Crystal record: RhCuAl6 (Cmmm)

RhCuAl6 was modelled from AgCuAl6 (Cmmm; itself made from CuAl3 by substitution) by replacing Ag by Rh.

The geometry is from r2SCAN (our DFT code, 500 eV cutoff) under symmetry constraints. Values from PBEsol (our DFT code) and the machine-learned potential PET-OMAD-S follow a separate relaxation.

Computing times, on virtual CPUs of a shared AMD EPYC server
Method | k-points | One run
r2SCAN (our DFT code) | 7×7×13 | 55 s on 1 CPU
PBEsol (our DFT code) | 7×7×13 | 41 s on 1 CPU
TASK (VASP) | 7×7×13 | not given
rSCAN (GPAW) | 7×7×13 | not given
HSE06 (our DFT code) | 6×6×11 | 53 s on 4 CPUs
PET-OMAD-S | n/a | under 1 s on 1 CPU
One run is the wall time to compute the 8-atom cell from scratch, at fixed geometry with those k-points, plus any analysis of its bands, orbitals and charges, which differs between methods.

The resistivity is only the part that phonons cause in a perfect, ordered crystal, by the Boltzmann equation with harmonic phonons and no thermal expansion. In tests, half of 74 compounds measured 1.1 to 2 times r2SCAN's value, or 1.2 to 2.1 times PBEsol's, in part from their defects. A quarter measured more, carbides often several times as much, and a few about a third less than was computed. The mean over directions is the inverse of the mean conductivity, and is near a polycrystal's value. The density of states is a broadened average over interpolated bands, and can be 20% or more from the value at the Fermi level itself.

The crystal is orthorhombic, Cmmm (No. 65), with a = 5.509 Å, b = 15.240 Å, c = 2.803 Å. Its sites are Al 4i (0, 0.2493, 0), 8q (0.252, 0.1113, 1/2); Cu 2a (0, 0, 0); Rh 2b (0, 1/2, 0).

Property | Method and value
Formation energy (eV/atom) | r2SCAN gives −0.318, PBEsol gives −0.305, PET-OMAD-S gives −0.307
Volume per atom (Å³) | r2SCAN gives 14.71, PBEsol gives 14.78, PET-OMAD-S gives 14.67
Resistivity from phonons at 300 K (mean over directions), in μΩ cm | r2SCAN gives 9.45, PBEsol gives 9.97
Bulk modulus (GPa) | PBEsol gives 108, PET-OMAD-S gives 104
Density of states at E_F (states/eV per atom) | r2SCAN gives 0.37, PBEsol gives 0.39

It has no band gap in r2SCAN, and the states at the Fermi level are mainly Al p and Al s. It has none in HSE06 either.

At 0 K, r2SCAN finds no imaginary vibration in a supercell of 160 atoms.